Crystal record: CdAl2S2O2 (Imma)

This crystal was built from CdAl2O4 (Fd-3m) by replacing 50% of the O by S in an ordered pattern.

Method
The geometry is from r2SCAN (VASP, 520 eV cutoff) under symmetry constraints. Single-point runs followed with the hybrid PBE0@PBE (GPAW). Values from PBEsol (Quantum ESPRESSO) follow a separate relaxation.

Computing times, on virtual CPUs of a shared Intel Xeon server
Method | k-points | One run
r2SCAN (VASP) | 5×5×5 | not given
r2SCAN (GPAW) | 5×5×5 | 23 min on 8 CPUs
PBEsol (Quantum ESPRESSO) | 5×5×5 | not given
SCAN (VASP) | 5×5×5 | not given
PBE0@PBE (GPAW) | 3×3×3 | 4.1 min on 4 CPUs
One run is the wall time to compute the 14-atom cell from scratch, at fixed geometry with those k-points, plus any analysis of its bands, orbitals and charges, which differs between methods.

An atom moved by 0.8 Å as the cell relaxed, so its bonds may not be those that it was built with. A machine-learned potential finds that this structure, once disturbed, distorts and gains at least 62 meV per atom. The formation energy's elemental references include the S8 molecule.

Structure
The crystal is orthorhombic (Imma). Its primitive cell in POSCAR format:
CdAl2S2O2
1.0
4.5544 3.2204 3.2204
4.6851 3.1291 -3.314
-0.1308 6.5344 0.0914
S O Al Cd
4 4 4 2
Direct
0.8645 0.3871 0.3871
0.3612 0.3871 0.3871
0.3855 0.8629 0.8629
0.8888 0.8629 0.8629
0.3379 0.9789 0.3453
0.3379 0.3453 0.9789
0.9121 0.2711 0.9047
0.9121 0.9047 0.2711
0.625 0.125 0.125
0.125 0.625 0.125
0.125 0.125 0.625
0.125 0.125 0.125
0.4089 0.5911 0.5911
0.8411 0.6589 0.6589

Properties
Property | Method and value
Band gap (eV) | r2SCAN gives 1.70, PBE0@PBE gives 2.81, PBEsol gives 1.06
Formation energy (eV/atom) | r2SCAN gives −1.727, PBEsol gives −1.570
Volume per atom (Å³) | r2SCAN gives 14.28, PBEsol gives 14.20
Harmonic-mean electron mass (m_e) | r2SCAN gives 0.313

In r2SCAN the gap is nearly direct; the valence edge is mainly S p.

Stability
At 0 K, the machine-learned potential MACE-MPA-0 finds almost no stiffness against one strain.